Relaxed structures: V3PO7

Films of V3PO7 with (11-20) faces were cut to different thicknesses. Each has the bulk's composition, and bare surfaces. Indices refer to the conventional cell of the ordered crystal (R3m). The in-plane lattice was held at the bulk's, and all atoms relaxed.

V3PO7 (R3m), spin-polarized, relaxed in PBEsol:
{"group": "R3m", "cell": {"a": 8.021, "c": 6.804}, "sites": [["O", "3a", 0, 0, 0.1732], ["O", "9b", 0.0879, 0.5439, 0.5555], ["O", "9b", 0.106, 0.212, 0.4662], ["P", "3a", 0, 0, 0.4087], ["V", "9b", 0.2073, 0.4146, 0.664]]}

V3PO7 (R3m), spin-polarized, relaxed in r2SCAN:
{"group": "R3m", "cell": {"a": 8.009, "c": 6.906}, "sites": [["O", "3a", 0, 0, 0.1749], ["O", "9b", 0.0868, 0.5434, 0.5578], ["O", "9b", 0.1055, 0.211, 0.4639], ["P", "3a", 0, 0, 0.4048], ["V", "9b", 0.2059, 0.4119, 0.6647]]}

The (11-20) surface of V3PO7 (R3m), 4.0 Å film, spin-polarized, relaxed in HSE06:
11
Lattice="5.1678 0.0336 0 -2.1287 6.1717 0 0 0 16.0329" pbc="T T F"
O 3.604 3.831 6.634
V 0.054 2.459 6.658
O 1.818 1.093 6.762
P 2.652 0.782 8.016
O 4.023 1.649 8.016
O 1.014 3.231 8.016
V 2.7 4.214 8.016
O 1.184 5.574 8.016
O 1.818 1.093 9.271
V 0.054 2.459 9.375
O 3.604 3.831 9.399

The (11-20) surface of V3PO7 (R3m), 4.0 Å film, spin-polarized, relaxed in PBEsol:
11
Lattice="5.1566 -0.0001 0 -2.164 6.1106 0 0 0 16.0329" pbc="T T F"
O 3.647 3.711 6.65
O 1.779 1.094 6.746
V 0.003 2.467 6.666
P 2.598 0.766 8.016
O 4.053 1.577 8.016
O 1.012 3.177 8.016
V 2.666 4.151 8.016
O 1.095 5.488 8.016
O 1.779 1.094 9.287
V 0.003 2.467 9.367
O 3.647 3.711 9.383

The (11-20) surface of V3PO7 (R3m), 4.0 Å film, spin-polarized, relaxed in r2SCAN:
11
Lattice="5.1654 0.0337 0 -2.1276 6.1689 0 0 0 16.0329" pbc="T T F"
O 3.621 3.822 6.635
V 0.042 2.468 6.65
O 1.812 1.092 6.755
P 2.641 0.784 8.016
O 4.025 1.65 8.016
O 1.037 3.222 8.016
V 2.684 4.211 8.016
O 1.178 5.572 8.016
O 1.812 1.092 9.277
V 0.042 2.468 9.383
O 3.621 3.822 9.398

The (11-20) surface of V3PO7 (R3m), 8.0 Å film, spin-polarized, relaxed in HSE06:
22
Lattice="5.1678 0.0336 0 -2.1287 6.1717 0 0 0 20.0435" pbc="T T F"
O -1.261 3.658 6.408
O 1.725 1.112 6.679
V -0.004 2.376 6.807
O 1.605 5.77 7.356
V 2.672 4.007 7.749
P 2.729 0.682 7.763
O 3.657 1.958 8.083
O 0.905 3.152 8.193
O 2.007 0.394 9.06
O 3.614 4.252 9.425
V -0.291 2.821 9.664
V -1.356 5.907 10.38
O 4.678 1.166 10.619
O 0.943 3.48 10.983
O 1.97 0.066 11.85
O 2.592 5.044 11.96
V 3.737 0.921 12.295
P 1.664 3.768 12.281
O 2.67 2.684 12.687
V -1.069 5.462 13.236
O 0.661 4.197 13.365
O -0.197 0.572 13.635

The (11-20) surface of V3PO7 (R3m), 8.0 Å film, spin-polarized, relaxed in PBEsol:
22
Lattice="5.1566 -0.0001 0 -2.164 6.1106 0 0 0 20.0435" pbc="T T F"
O 3.846 3.675 6.488
O 1.703 1.107 6.685
V -0.004 2.399 6.847
O 1.574 5.67 7.309
P 2.716 0.634 7.747
V 2.633 3.962 7.779
O 3.638 1.917 8.116
O 0.907 3.142 8.256
O 2.017 0.292 9.058
O 3.564 4.146 9.43
V -0.311 2.76 9.676
V -1.393 5.815 10.367
O 4.646 1.091 10.614
O 0.935 3.348 10.985
O 1.989 0.087 11.787
O 2.556 4.973 11.928
V 3.715 0.907 12.265
P 1.634 3.689 12.297
O 2.656 2.614 12.734
V -1.086 5.454 13.196
O 0.621 4.163 13.359
O 4.928 0.619 13.556

The (11-20) surface of V3PO7 (R3m), 8.0 Å film, spin-polarized, relaxed in r2SCAN:
22
Lattice="5.1654 0.0337 0 -2.1276 6.1689 0 0 0 20.0435" pbc="T T F"
O 3.878 3.7 6.409
O 1.725 1.115 6.679
V 0.001 2.391 6.806
O 1.617 5.767 7.338
P 2.732 0.676 7.758
V 2.666 4.006 7.755
O 3.655 1.959 8.089
O 0.905 3.167 8.202
O 2.023 0.37 9.061
O 3.609 4.24 9.416
V -0.297 2.811 9.664
V -1.36 5.895 10.379
O 4.672 1.156 10.628
O 0.959 3.454 10.982
O 1.969 0.083 11.842
O 2.591 5.043 11.955
V 3.73 0.922 12.289
P 1.668 3.76 12.286
O 2.681 2.682 12.705
V -1.063 5.476 13.237
O 0.661 4.2 13.365
O 4.942 0.615 13.634

The (11-20) surface of V3PO7 (R3m), 12.0 Å film, spin-polarized, relaxed in HSE06:
33
Lattice="5.1678 0.0336 0 -2.1287 6.1717 0 0 0 24.054" pbc="T T F"
O 3.863 3.619 6.378
O 1.658 0.988 6.809
V -0.061 2.299 6.8
O 1.628 5.767 7.385
V 2.65 3.989 7.738
P 2.73 0.636 7.848
O 3.62 1.953 8.102
O 0.874 3.136 8.135
O 2.136 0.352 9.212
O 3.607 4.27 9.398
V -0.301 2.841 9.619
O 4.776 1.146 10.535
V -1.291 5.842 10.479
O 0.956 3.735 10.783
V 3.627 0.883 12.027
O 2.943 2.749 12.027
P 1.814 3.775 12.027
O 2.537 5.185 12.027
O -0.226 6.163 12.027
O 0.956 3.735 13.271
O 4.776 1.146 13.519
V -1.291 5.842 13.575
V -0.301 2.841 14.435
O 3.607 4.27 14.656
O 2.136 0.352 14.842
O 0.874 3.136 15.919
O 3.62 1.953 15.952
P 2.73 0.636 16.206
V 2.65 3.989 16.316
O 1.628 5.767 16.669
O 1.658 0.988 17.245
V -0.061 2.299 17.254
O 3.863 3.619 17.676

The (11-20) surface of V3PO7 (R3m), 12.0 Å film, spin-polarized, relaxed in PBEsol:
33
Lattice="5.1566 -0.0001 0 -2.164 6.1106 0 0 0 24.054" pbc="T T F"
O 3.738 3.574 6.423
V -0.096 2.302 6.835
O 1.605 0.958 6.868
O 1.605 5.697 7.371
V 2.603 3.931 7.76
P 2.708 0.592 7.873
O 3.569 1.945 8.152
O 0.84 3.143 8.178
O 2.186 0.264 9.272
O 3.556 4.224 9.378
V -0.335 2.818 9.622
O -0.349 1.094 10.543
V -1.318 5.764 10.495
O 0.963 3.641 10.772
V 3.653 0.822 12.027
O 2.987 2.684 12.027
P 1.814 3.671 12.027
O 2.527 5.103 12.027
O -0.243 6.101 12.027
O 0.963 3.641 13.282
O -0.349 1.094 13.511
V -1.318 5.764 13.559
V -0.335 2.818 14.432
O 3.556 4.224 14.676
O 2.186 0.264 14.782
O 3.569 1.945 15.902
O 0.84 3.143 15.876
P 2.708 0.592 16.181
V 2.603 3.931 16.294
O 1.605 5.697 16.683
O 1.605 0.958 17.186
V -0.096 2.302 17.219
O 3.738 3.574 17.631

The (11-20) surface of V3PO7 (R3m), 12.0 Å film, spin-polarized, relaxed in r2SCAN:
33
Lattice="5.1654 0.0337 0 -2.1276 6.1689 0 0 0 24.054" pbc="T T F"
O 3.808 3.626 6.381
O 1.647 0.977 6.831
V -0.066 2.308 6.798
O 1.641 5.77 7.385
V 2.64 3.987 7.748
P 2.73 0.631 7.86
O 3.608 1.962 8.115
O 0.867 3.154 8.139
O 2.164 0.335 9.238
O 3.605 4.274 9.385
V -0.306 2.838 9.618
O -0.374 1.108 10.542
V -1.29 5.83 10.486
O 0.969 3.732 10.777
V 3.632 0.873 12.027
O 2.966 2.752 12.027
P 1.822 3.766 12.027
O 2.542 5.181 12.027
O -0.225 6.161 12.027
O 0.969 3.732 13.277
O -0.374 1.108 13.512
V -1.29 5.83 13.568
V -0.306 2.838 14.436
O 3.605 4.274 14.669
O 2.164 0.335 14.816
O 3.608 1.962 15.939
O 0.867 3.154 15.915
P 2.73 0.631 16.194
V 2.64 3.987 16.306
O 1.641 5.77 16.669
O 1.647 0.977 17.223
V -0.066 2.308 17.256
O 3.808 3.626 17.673
